Relaxed structures: ZrB12

In ZrB12, every B atom was replaced by C, P or Ga. Each began in the structure of ZrB12, and the atoms and the lattice relaxed within its symmetry.

ZrB12 (Fm-3m), relaxed in r2SCAN+rVV10+SOC (our DFT code):
{"group": "Fm-3m", "cell": {"a": 7.386}, "sites": [["B", "48i", 0, 0.1696, 0.3304], ["Zr", "4a", 0, 0, 0]]}

ZrB12 (Fm-3m), relaxed in TM (VASP):
{"group": "Fm-3m", "cell": {"a": 7.354}, "sites": [["B", "48i", 0, 0.1696, 0.3304], ["Zr", "4a", 0, 0, 0]]}

ZrC12 (Fm-3m), unstable to distortion according to a learned potential, relaxed in r2SCAN (our DFT code):
{"group": "Fm-3m", "cell": {"a": 7.174}, "sites": [["C", "48i", 0, 0.1784, 0.3216], ["Zr", "4a", 0, 0, 0]]}

ZrC12 (Fm-3m), unstable to distortion according to a learned potential, relaxed in LDA (GPAW):
{"group": "Fm-3m", "cell": {"a": 7.062}, "sites": [["C", "48i", 0, 0.1777, 0.3223], ["Zr", "4a", 0, 0, 0]]}

ZrC12 (Fm-3m), unstable to distortion according to a learned potential, relaxed in r2SCAN+rVV10+SOC (our DFT code):
{"group": "Fm-3m", "cell": {"a": 7.164}, "sites": [["C", "48i", 0, 0.1783, 0.3217], ["Zr", "4a", 0, 0, 0]]}

ZrC12 (Fm-3m), unstable to distortion according to a learned potential, relaxed in TM (VASP):
{"group": "Fm-3m", "cell": {"a": 7.124}, "sites": [["C", "48i", 0, 0.1776, 0.3224], ["Zr", "4a", 0, 0, 0]]}

ZrC12 (Fm-3m), unstable to distortion according to a learned potential, relaxed in HSE06 (our DFT code):
{"group": "Fm-3m", "cell": {"a": 7.098}, "sites": [["C", "48i", 0, 0.1769, 0.3231], ["Zr", "4a", 0, 0, 0]]}

ZrC12 (Fm-3m), unstable to distortion according to a learned potential, relaxed in HISS (our DFT code):
{"group": "Fm-3m", "cell": {"a": 7.044}, "sites": [["C", "48i", 0, 0.1761, 0.3239], ["Zr", "4a", 0, 0, 0]]}

ZrP12 (Fm-3m), unstable to distortion according to a learned potential, relaxed in PBEsol (our DFT code):
{"group": "Fm-3m", "cell": {"a": 9.913}, "sites": [["P", "48i", 0, 0.1728, 0.3272], ["Zr", "4a", 0, 0, 0]]}

ZrP12 (Fm-3m), unstable to distortion according to a learned potential, relaxed in LDA (GPAW):
{"group": "Fm-3m", "cell": {"a": 9.878}, "sites": [["P", "48i", 0, 0.1731, 0.3269], ["Zr", "4a", 0, 0, 0]]}

ZrP12 (Fm-3m), unstable to distortion according to a learned potential, relaxed in r2SCAN+rVV10+SOC (our DFT code):
{"group": "Fm-3m", "cell": {"a": 10.001}, "sites": [["P", "48i", 0, 0.1754, 0.3246], ["Zr", "4a", 0, 0, 0]]}

ZrP12 (Fm-3m), unstable to distortion according to a learned potential, relaxed in TM (VASP):
{"group": "Fm-3m", "cell": {"a": 9.838}, "sites": [["P", "48i", 0, 0.1723, 0.3277], ["Zr", "4a", 0, 0, 0]]}

ZrP12 (Fm-3m), unstable to distortion according to a learned potential, relaxed in HSE06 (our DFT code):
{"group": "Fm-3m", "cell": {"a": 9.966}, "sites": [["P", "48i", 0, 0.1744, 0.3256], ["Zr", "4a", 0, 0, 0]]}

ZrP12 (Fm-3m), unstable to distortion according to a learned potential, relaxed in HISS (our DFT code):
{"group": "Fm-3m", "cell": {"a": 9.912}, "sites": [["P", "48i", 0, 0.1744, 0.3256], ["Zr", "4a", 0, 0, 0]]}

ZrGa12 (Fm-3m), unstable to distortion according to a learned potential, relaxed in r2SCAN (our DFT code):
{"group": "Fm-3m", "cell": {"a": 10.461}, "sites": [["Ga", "48i", 0, 0.1709, 0.3291], ["Zr", "4a", 0, 0, 0]]}

ZrGa12 (Fm-3m), unstable to distortion according to a learned potential, relaxed in LDA (GPAW):
{"group": "Fm-3m", "cell": {"a": 10.378}, "sites": [["Ga", "48i", 0, 0.171, 0.329], ["Zr", "4a", 0, 0, 0]]}

ZrGa12 (Fm-3m), unstable to distortion according to a learned potential, relaxed in r2SCAN+rVV10+SOC (our DFT code):
{"group": "Fm-3m", "cell": {"a": 10.416}, "sites": [["Ga", "48i", 0, 0.1709, 0.3291], ["Zr", "4a", 0, 0, 0]]}

ZrGa12 (Fm-3m), unstable to distortion according to a learned potential, relaxed in TM (VASP):
{"group": "Fm-3m", "cell": {"a": 10.399}, "sites": [["Ga", "48i", 0, 0.1716, 0.3284], ["Zr", "4a", 0, 0, 0]]}

ZrGa12 (Fm-3m), unstable to distortion according to a learned potential, relaxed in HSE06 (our DFT code):
{"group": "Fm-3m", "cell": {"a": 10.527}, "sites": [["Ga", "48i", 0, 0.171, 0.329], ["Zr", "4a", 0, 0, 0]]}

ZrGa12 (Fm-3m), unstable to distortion according to a learned potential, relaxed in HISS (our DFT code):
{"group": "Fm-3m", "cell": {"a": 10.451}, "sites": [["Ga", "48i", 0, 0.171, 0.329], ["Zr", "4a", 0, 0, 0]]}

ZrC12 (Fm-3m), held on the lattice of ZrB12, relaxed in r2SCAN (our DFT code):
{"group": "Fm-3m", "cell": {"a": 7.392}, "sites": [["C", "48i", 0, 0.1803, 0.3197], ["Zr", "4a", 0, 0, 0]]}

ZrC12 (Fm-3m), held on the lattice of ZrB12, relaxed in LDA (GPAW):
{"group": "Fm-3m", "cell": {"a": 7.304}, "sites": [["C", "48i", 0, 0.1796, 0.3204], ["Zr", "4a", 0, 0, 0]]}

ZrC12 (Fm-3m), held on the lattice of ZrB12, relaxed in r2SCAN+rVV10+SOC (our DFT code):
{"group": "Fm-3m", "cell": {"a": 7.386}, "sites": [["C", "48i", 0, 0.1802, 0.3198], ["Zr", "4a", 0, 0, 0]]}

ZrC12 (Fm-3m), held on the lattice of ZrB12, relaxed in TM (VASP):
{"group": "Fm-3m", "cell": {"a": 7.354}, "sites": [["C", "48i", 0, 0.1793, 0.3207], ["Zr", "4a", 0, 0, 0]]}

ZrC12 (Fm-3m), held on the lattice of ZrB12, relaxed in HSE06 (our DFT code):
{"group": "Fm-3m", "cell": {"a": 7.367}, "sites": [["C", "48i", 0, 0.179, 0.321], ["Zr", "4a", 0, 0, 0]]}

ZrC12 (Fm-3m), held on the lattice of ZrB12, relaxed in HISS (our DFT code):
{"group": "Fm-3m", "cell": {"a": 7.339}, "sites": [["C", "48i", 0, 0.1779, 0.3221], ["Zr", "4a", 0, 0, 0]]}
